Relaxed structures: Ti4VCN4

Films of Ti4VCN4 with (001) faces were cut to different thicknesses. Each has the bulk's composition, and bare surfaces. Indices refer to the conventional cell of the ordered crystal (Immm). The in-plane lattice was held at the bulk's, and all atoms relaxed.

Ti4VCN4 (Immm), relaxed in PBEsol (Quantum ESPRESSO):
{"group": "Immm", "cell": {"a": 2.964, "b": 4.183, "c": 14.857}, "sites": [["C", "2d", 0, 0.5, 0], ["N", "4j", 0, 0.5, 0.2007], ["N", "4j", 0, 0.5, 0.401], ["Ti", "4i", 0, 0, 0.199], ["Ti", "4i", 0, 0, 0.4014], ["V", "2a", 0, 0, 0]]}

The (001) surface of Ti4VCN4 (Immm), 7.4 Å film, relaxed in PBEsol (Quantum ESPRESSO):
10
Lattice="4.1829 0 0 0 2.964 0 0 0 18.9646" pbc="T T F"
N 0 1.482 6.546
Ti 2.091 1.482 6.717
Ti 0 0 7.952
N 2.091 0 8.002
C 0 1.482 9.482
V 2.091 1.482 9.482
Ti 0 0 11.013
N 2.091 0 10.963
Ti 2.091 1.482 12.247
N 0 1.482 12.419

The (001) surface of Ti4VCN4 (Immm), 14.9 Å film, relaxed in PBEsol (Quantum ESPRESSO):
20
Lattice="4.1829 0 0 0 2.964 0 0 0 26.3931" pbc="T T F"
N 0 1.482 6.541
Ti 2.091 1.482 6.716
Ti 0 0 7.971
N 2.091 0 7.986
C 0 1.482 9.493
V 2.091 1.482 9.461
N 2.091 0 10.934
Ti 0 0 10.96
N 0 1.482 12.459
Ti 2.091 1.482 12.471
Ti 0 0 13.922
N 2.091 0 13.934
Ti 2.091 1.482 15.433
N 0 1.482 15.459
V 0 0 16.932
C 2.091 0 16.9
N 0 1.482 18.407
Ti 2.091 1.482 18.422
Ti 0 0 19.677
N 2.091 0 19.852

The (001) surface of Ti4VCN4 (Immm), 22.3 Å film, relaxed in PBEsol (Quantum ESPRESSO):
30
Lattice="4.1829 0 0 0 2.964 0 0 0 33.8217" pbc="T T F"
N 0 1.482 6.544
Ti 2.091 1.482 6.718
Ti 0 0 7.972
N 2.091 0 7.987
C 0 1.482 9.495
V 2.091 1.482 9.469
N 2.091 0 10.936
Ti 0 0 10.955
N 0 1.482 12.46
Ti 2.091 1.482 12.459
Ti 0 0 13.942
N 2.091 0 13.928
N 0 1.482 15.441
Ti 2.091 1.482 15.445
V 0 0 16.911
C 2.091 0 16.911
N 0 1.482 18.38
Ti 2.091 1.482 18.377
Ti 0 0 19.88
N 2.091 0 19.894
N 0 1.482 21.362
Ti 2.091 1.482 21.363
Ti 0 0 22.867
N 2.091 0 22.886
C 0 1.482 24.327
V 2.091 1.482 24.353
N 2.091 0 25.835
Ti 0 0 25.85
Ti 2.091 1.482 27.104
N 0 1.482 27.277
